Relaxed structures: RuCoRh

In RuCoRh, every Rh atom was replaced by Ni or Ir. Each began in the structure of RuCoRh, and the atoms and the lattice relaxed within its symmetry.

RuCoNi (P3m1), held on the lattice of RuCoRh, spin-polarized, relaxed in PBEsol (VASP):
{"group": "P3m1", "cell": {"a": 2.623, "c": 6.304}, "sites": [["Co", "1c", "2/3", "1/3", 0.3345], ["Ni", "1b", "1/3", "2/3", 0.6614], ["Ru", "1a", 0, 0, 0.0041]]}
